Relaxed structures: Ga3SeS2

Sheets with different numbers of layers were taken from layered Ga3SeS2, stacked as in the bulk. Each sheet stands free in vacuum, and its atoms and in-plane lattice relaxed.

Ga3SeS2 (Cm), relaxed in rVV10:
{"group": "Cm", "cell": {"a": 19.022, "b": 3.73, "c": 8.94, "beta": 116.82}, "sites": [["Ga", "2a", 0.0359, 0, 0.9189], ["Ga", "2a", 0.1307, 0.5, 0.4218], ["Ga", "2a", 0.1991, 0.5, 0.2435], ["Ga", "2a", 0.2978, 0, 0.7564], ["Ga", "2a", 0.3679, 0, 0.5812], ["Ga", "2a", 0.4639, 0.5, 0.0901], ["S", "2a", 0.1569, 0, 0.6078], ["S", "2a", 0.1751, 0, 0.0612], ["S", "2a", 0.323, 0.5, 0.942], ["S", "2a", 0.4896, 0, 0.2761], ["Se", "2a", 0.0149, 0.5, 0.7204], ["Se", "2a", 0.3452, 0.5, 0.3806]]}

A sheet of Ga3SeS2 (Cm), 1 layer, relaxed in r2SCAN+D3(BJ):
12
Lattice="9.6372 -0.0019 0 -0.6911 3.5856 0 0 0 17.7583" pbc="T T F"
S 8.263 1.593 6.527
S 2.073 0.4 6.561
S 4.815 2.788 6.552
Ga 6.202 1.195 7.579
Ga 2.756 2.391 7.605
Ga 8.944 3.583 7.574
Ga 6.224 1.2 10.008
Ga 2.751 2.39 10.037
Ga 8.909 3.577 10.002
S 6.879 3.185 11.05
Se 4.158 0.801 11.232
Se 0.65 1.985 11.216

A sheet of Ga3SeS2 (Cm), 1 layer, relaxed in rVV10:
12
Lattice="9.8309 -0.0027 0 -0.7053 3.6591 0 0 0 17.7583" pbc="T T F"
S 2.116 0.408 6.523
S 8.43 1.625 6.489
S 4.912 2.844 6.513
Ga 9.829 -0.003 7.552
Ga 6.326 1.219 7.555
Ga 2.811 2.439 7.583
Ga 6.348 1.223 10.025
Ga 9.087 3.649 10.022
Ga 2.805 2.438 10.058
S 7.016 3.25 11.08
Se 4.242 0.818 11.279
Se 0.661 2.025 11.263

A sheet of Ga3SeS2 (Cm), 2 layers, relaxed in r2SCAN+D3(BJ):
24
Lattice="9.6406 -0.0018 0 -0.6913 3.5866 0 0 0 25.5993" pbc="T T F"
S 8.265 1.593 6.525
S 2.07 0.399 6.556
S 4.82 2.789 6.56
Ga 6.209 1.197 7.586
Ga 2.753 2.391 7.597
Ga 8.943 3.584 7.572
Ga 6.232 1.201 10.016
Ga 2.749 2.39 10.025
Ga 8.907 3.577 10.001
S 6.883 3.186 11.063
Se 4.155 0.801 11.216
Se 0.651 1.985 11.204
S 6.2 1.195 14.398
S 2.75 2.39 14.383
S 8.94 3.583 14.398
Ga 4.128 0.796 15.419
Ga 0.684 1.992 15.424
Ga 6.879 3.186 15.442
Ga 4.091 0.788 17.846
Ga 0.71 1.997 17.851
Ga 6.874 3.185 17.875
S 2.058 0.397 18.889
Se 8.282 1.596 19.07
Se 4.777 2.781 19.06

A sheet of Ga3SeS2 (Cm), 2 layers, relaxed in rVV10:
24
Lattice="9.8409 -0.0027 0 -0.706 3.6629 0 0 0 25.5993" pbc="T T F"
S 2.114 0.407 6.518
S 8.437 1.626 6.485
S 4.922 2.848 6.522
Ga 9.13 3.659 7.547
Ga 6.339 1.222 7.561
Ga 2.811 2.441 7.572
Ga 6.361 1.226 10.034
Ga 2.806 2.44 10.043
Ga 9.091 3.652 10.019
S 7.025 3.254 11.096
Se 0.662 2.027 11.249
Se 4.242 0.818 11.261
S 2.808 2.441 14.347
S 6.329 1.22 14.357
S 9.126 3.659 14.359
Ga 4.216 0.813 15.4
Ga 0.698 2.034 15.403
Ga 7.021 3.253 15.418
Ga 4.175 0.805 17.869
Ga 0.722 2.039 17.871
Ga 7.015 3.252 17.896
S 2.1 0.405 18.922
Se 8.453 1.629 19.117
Se 4.874 2.839 19.109
